Relaxed structures: LaIrO5

The amount of N in LaIrO5 was varied, by putting it in place of one O atom (site 1 of 3) in cells of 28 and 14 atoms. In each cell the atoms and the lattice relaxed.

LaIrO5 (C2/c), spin-polarized, relaxed in PBEsol (doubtful):
{"group": "C2/c", "cell": {"a": 9.251, "b": 6.628, "c": 7.552, "beta": 113.94}, "sites": [["Ir", "4a", 0, 0, 0], ["La", "4e", 0, 0.4539, 0.25], ["O", "4e", 0, 0.0828, 0.25], ["O", "8f", 0.0128, 0.2862, 0.9669], ["O", "8f", 0.2119, 0.0164, 0.6088]]}

LaIrO5 (C2/c), spin-polarized, relaxed in HSE06:
{"group": "C2/c", "cell": {"a": 9.236, "b": 6.593, "c": 7.635, "beta": 114.28}, "sites": [["Ir", "4a", 0, 0, 0], ["La", "4e", 0, 0.4471, 0.25], ["O", "4e", 0, 0.0823, 0.25], ["O", "8f", 0.0102, 0.2793, 0.9635], ["O", "8f", 0.2126, 0.0138, 0.6084]]}

LaIrO5 (C2/c), spin-polarized, relaxed in HISS:
{"group": "C2/c", "cell": {"a": 9.206, "b": 6.578, "c": 7.599, "beta": 114.26}, "sites": [["Ir", "4a", 0, 0, 0], ["La", "4e", 0, 0.4477, 0.25], ["O", "4e", 0, 0.0807, 0.25], ["O", "8f", 0.01, 0.2781, 0.9637], ["O", "8f", 0.2111, 0.0134, 0.6076]]}

N substituting for O (site 1 of 3) in LaIrO5 (C2/c), 5% N, spin-polarized, relaxed in r2SCAN:
28
Lattice="0 -6.6557 0 -1.5501 3.3278 -6.9473 9.241 0 0.0258" pbc="T T T"
Ir 3.027 0.055 -6.819
O 2.871 -1.892 -6.737
O 7.507 1.441 -6.671
O 4.76 -0.11 -6.251
O 0.068 -3.423 -6.16
La 2.303 -3.534 -5.201
O 6.923 -2.822 -5.188
La 6.923 -0.363 -5.188
N 2.303 0.259 -5.201
O 4.537 -3.423 -4.241
O -0.155 -0.11 -4.151
O 1.735 -1.892 -3.665
O 6.34 1.441 -3.705
Ir 1.579 0.055 -3.582
Ir 6.141 -3.343 -3.425
O 1.325 -4.727 -3.27
O 5.939 -1.474 -3.198
O 7.799 -3.253 -2.745
O 3.156 0.121 -2.658
La 0.792 -2.985 -1.751
O 5.388 -3.802 -1.736
O 0.768 -0.474 -1.719
La 5.364 0.343 -1.704
O 3 -3.207 -0.797
O 7.598 0.075 -0.684
O 0.217 -4.802 -0.257
O 4.831 -1.4 -0.185
Ir 0.015 -0.015 -0.029

N substituting for O (site 1 of 3) in LaIrO5 (C2/c), 5% N, spin-polarized, relaxed in PBEsol (doubtful):
28
Lattice="0 -6.6229 0 -1.5492 3.3115 -6.9196 9.1946 0 0.0349" pbc="T T T"
Ir 3.011 0.051 -6.801
O 2.835 -1.89 -6.702
O 7.473 1.406 -6.656
O 4.746 -0.122 -6.24
O 0.061 -3.399 -6.125
La 2.286 -3.53 -5.177
O 6.883 -2.786 -5.159
La 6.883 -0.33 -5.159
N 2.286 0.264 -5.177
O 4.511 -3.399 -4.228
O -0.174 -0.122 -4.113
O 1.737 -1.89 -3.651
O 6.294 1.406 -3.663
Ir 1.561 0.051 -3.553
Ir 6.109 -3.32 -3.412
O 1.305 -4.704 -3.262
O 5.897 -1.439 -3.177
O 7.762 -3.228 -2.741
O 3.135 0.127 -2.62
O 5.36 -3.807 -1.719
La 0.795 -2.975 -1.727
O 0.761 -0.495 -1.715
La 5.326 0.336 -1.706
O 2.986 -3.185 -0.813
O 7.554 0.083 -0.657
O 0.224 -4.751 -0.257
O 4.816 -1.393 -0.171
Ir 0.012 -0.008 -0.021

N substituting for O (site 1 of 3) in LaIrO5 (C2/c), 5% N, spin-polarized, relaxed in HSE06:
28
Lattice="0 -6.6214 0 -1.5366 3.3107 -6.9242 9.2431 0 0.0074" pbc="T T T"
Ir 3.029 0.06 -6.835
O 2.877 -1.89 -6.725
O 7.504 1.46 -6.677
O 4.705 -0.141 -6.211
O 0.087 -3.473 -6.139
La 2.314 -3.49 -5.19
O 6.935 -2.731 -5.187
La 6.935 -0.314 -5.187
N 2.314 0.264 -5.19
O 4.541 -3.473 -4.242
O -0.078 -0.141 -4.169
O 1.751 -1.89 -3.656
O 6.366 1.46 -3.696
Ir 1.598 0.06 -3.546
Ir 6.136 -3.286 -3.445
O 1.356 -4.735 -3.233
O 5.913 -1.468 -3.215
O 7.767 -3.252 -2.701
O 3.188 0.058 -2.721
La 0.719 -2.899 -1.763
O 5.335 -3.784 -1.718
O 0.829 -0.473 -1.739
La 5.445 0.412 -1.693
O 2.976 -3.252 -0.736
O 7.64 0.059 -0.748
O 0.251 -4.778 -0.242
O 4.808 -1.424 -0.223
Ir 0.028 -6.597 -0.012

N substituting for O (site 1 of 3) in LaIrO5 (C2/c), 5% N, spin-polarized, relaxed in HISS:
28
Lattice="0 -6.6413 0 -1.6323 3.3207 -6.9393 9.3501 0 0.1108" pbc="T T T"
O 2.946 -1.905 -6.681
Ir 3.064 0.043 -6.718
O 7.56 1.484 -6.597
O 0.037 -3.366 -6.242
O 4.771 -0.05 -6.101
La 2.282 -3.497 -5.163
N 2.282 0.189 -5.163
O 6.957 -2.873 -5.108
La 6.957 -0.381 -5.108
O -0.207 -0.05 -4.225
O 4.527 -3.366 -4.084
O 1.618 -1.905 -3.645
Ir 1.5 0.043 -3.607
O 6.354 1.484 -3.618
O 1.336 -4.694 -3.293
Ir 6.27 -3.344 -3.319
O 6.088 -1.505 -3.111
O 8.031 -3.238 -2.69
O 3.024 0.068 -2.587
La 1.04 -3.048 -1.698
O 0.591 -0.408 -1.749
La 5.156 0.272 -1.689
O 5.606 -3.728 -1.637
O 3.173 -3.252 -0.8
O 7.516 0.082 -0.586
O 0.109 -4.826 -0.276
O 4.86 -1.374 -0.093
Ir 9.277 -0.023 0.043

N substituting for O (site 1 of 3) in LaIrO5 (C2/c), 10% N, spin-polarized, relaxed in r2SCAN:
14
Lattice="4.6252 -3.335 0.0285 4.6252 3.335 0.0285 -3.0501 0 6.8759" pbc="T T T"
Ir 4.598 -3.285 0.104
O 4.413 1.437 0.238
O 1.669 -0.155 0.729
N 3.863 -3.068 1.747
La 3.863 -0.233 1.747
O 6.057 -0.155 2.766
O 3.312 1.437 3.257
Ir 3.127 -3.285 3.391
O 2.851 -1.439 3.674
O 0.103 0.102 4.221
La 2.338 0.415 5.185
O 2.338 2.896 5.185
O 4.572 0.102 6.15
O 1.824 -1.439 6.696

N substituting for O (site 1 of 3) in LaIrO5 (C2/c), 10% N, spin-polarized, relaxed in PBEsol:
14
Lattice="4.5952 -3.3118 0.0268 4.5952 3.3118 0.0268 -3.0327 0 6.8475" pbc="T T T"
Ir 4.571 -3.273 0.098
O 4.396 1.417 0.241
O 1.682 -0.123 0.72
N 3.837 -3.05 1.739
La 3.837 -0.262 1.739
O 5.992 -0.123 2.757
O 3.278 1.417 3.236
Ir 3.103 -3.273 3.38
O 2.84 -1.417 3.661
O 0.112 0.114 4.215
La 2.321 0.39 5.162
O 2.321 2.863 5.162
O 4.529 0.114 6.11
O 1.802 -1.417 6.664

N substituting for O (site 1 of 3) in LaIrO5 (C2/c), 10% N, spin-polarized, relaxed in HSE06:
14
Lattice="4.6143 -3.3463 0.0213 4.6143 3.3463 0.0213 -3.0535 0 6.857" pbc="T T T"
Ir 4.587 -3.263 0.092
O 4.423 1.439 0.22
O 1.624 -0.191 0.729
N 3.851 -3.068 1.736
La 3.851 -0.144 1.736
O 6.078 -0.191 2.742
O 3.279 1.439 3.251
Ir 3.115 -3.263 3.379
O 2.871 -1.447 3.662
O 0.089 0.021 4.18
La 2.324 0.462 5.164
O 2.324 2.938 5.164
O 4.559 0.021 6.148
O 1.777 -1.447 6.667
